Relaxed structures: RbVCl3

Biaxial strain was applied to RbVCl3 in the (0001) plane. Positive strain is tensile. The atoms and the rest of the lattice relaxed, so that the only stress is the imposed one.

RbVCl3 (P63/mmc), spin-polarized, relaxed in PBE (VASP):
{"group": "P6_3/mmc", "cell": {"a": 7.143, "c": 6.241}, "sites": [["Cl", "6h", 0.157, 0.3139, 0.25], ["Rb", "2d", "1/3", "2/3", 0.75], ["V", "2a", 0, 0, 0]]}

RbVCl3 (P63/mmc), spin-polarized, relaxed in r2SCAN (VASP):
{"group": "P6_3/mmc", "cell": {"a": 7.035, "c": 6.158}, "sites": [["Cl", "6h", 0.1605, 0.3211, 0.25], ["Rb", "2d", "1/3", "2/3", 0.75], ["V", "2a", 0, 0, 0]]}

RbVCl3 (P63/mmc), spin-polarized, relaxed in LDA (SIESTA):
{"group": "P6_3/mmc", "cell": {"a": 6.776, "c": 5.603}, "sites": [["Cl", "6h", 0.165, 0.3299, 0.25], ["Rb", "2d", "1/3", "2/3", 0.75], ["V", "2a", 0, 0, 0]]}

RbVCl3 (P63/mmc), +0.75% biaxial strain in the (0001) plane, spin-polarized, relaxed in PBE (VASP):
{"group": "P6_3/mmc", "cell": {"a": 7.196, "c": 6.229}, "sites": [["Cl", "6h", 0.1561, 0.3123, 0.25], ["Rb", "2d", "1/3", "2/3", 0.75], ["V", "2a", 0, 0, 0]]}

RbVCl3 (P63/mmc), +1.5% biaxial strain in the (0001) plane, spin-polarized, relaxed in PBE (VASP):
{"group": "P6_3/mmc", "cell": {"a": 7.25, "c": 6.218}, "sites": [["Cl", "6h", 0.1553, 0.3106, 0.25], ["Rb", "2d", "1/3", "2/3", 0.75], ["V", "2a", 0, 0, 0]]}

RbVCl3 (P63/mmc), +2.25% biaxial strain in the (0001) plane, spin-polarized, relaxed in PBE (VASP):
{"group": "P6_3/mmc", "cell": {"a": 7.303, "c": 6.208}, "sites": [["Cl", "6h", 0.1545, 0.309, 0.25], ["Rb", "2d", "1/3", "2/3", 0.75], ["V", "2a", 0, 0, 0]]}

RbVCl3 (P63/mmc), +2.25% biaxial strain in the (0001) plane, spin-polarized, relaxed in r2SCAN (VASP):
{"group": "P6_3/mmc", "cell": {"a": 7.194, "c": 6.125}, "sites": [["Cl", "6h", 0.1581, 0.3161, 0.25], ["Rb", "2d", "1/3", "2/3", 0.75], ["V", "2a", 0, 0, 0]]}

RbVCl3 (P63/mmc), +2.25% biaxial strain in the (0001) plane, spin-polarized, relaxed in LDA (SIESTA):
{"group": "P6_3/mmc", "cell": {"a": 6.928, "c": 5.558}, "sites": [["Cl", "6h", 0.1627, 0.3254, 0.25], ["Rb", "2d", "1/3", "2/3", 0.75], ["V", "2a", 0, 0, 0]]}

RbVCl3 (P63/mmc), +2.25% biaxial strain in the (0001) plane, other dimensions held, spin-polarized, relaxed in PBE (VASP):
{"group": "P6_3/mmc", "cell": {"a": 7.303, "c": 6.241}, "sites": [["Cl", "6h", 0.1542, 0.3083, 0.25], ["Rb", "2d", "1/3", "2/3", 0.75], ["V", "2a", 0, 0, 0]]}
